Relaxed structures: Ag2CuAl2

In Ag2CuAl2, every Ag atom was replaced by Ti or Co. Each began in the structure of Ag2CuAl2, and the atoms and the lattice relaxed within its symmetry.

Co2CuAl2 (R3m), held on the lattice of Ag2CuAl2, spin-polarized, relaxed in PBEsol (VASP):
{"group": "R3m", "cell": {"a": 2.851, "c": 32.625}, "sites": [["Al", "3a", 0, 0, 0.4066], ["Al", "3a", 0, 0, 0.9889], ["Co", "3a", 0, 0, 0.2044], ["Co", "3a", 0, 0, 0.5937], ["Cu", "3a", 0, 0, 0.8064]]}
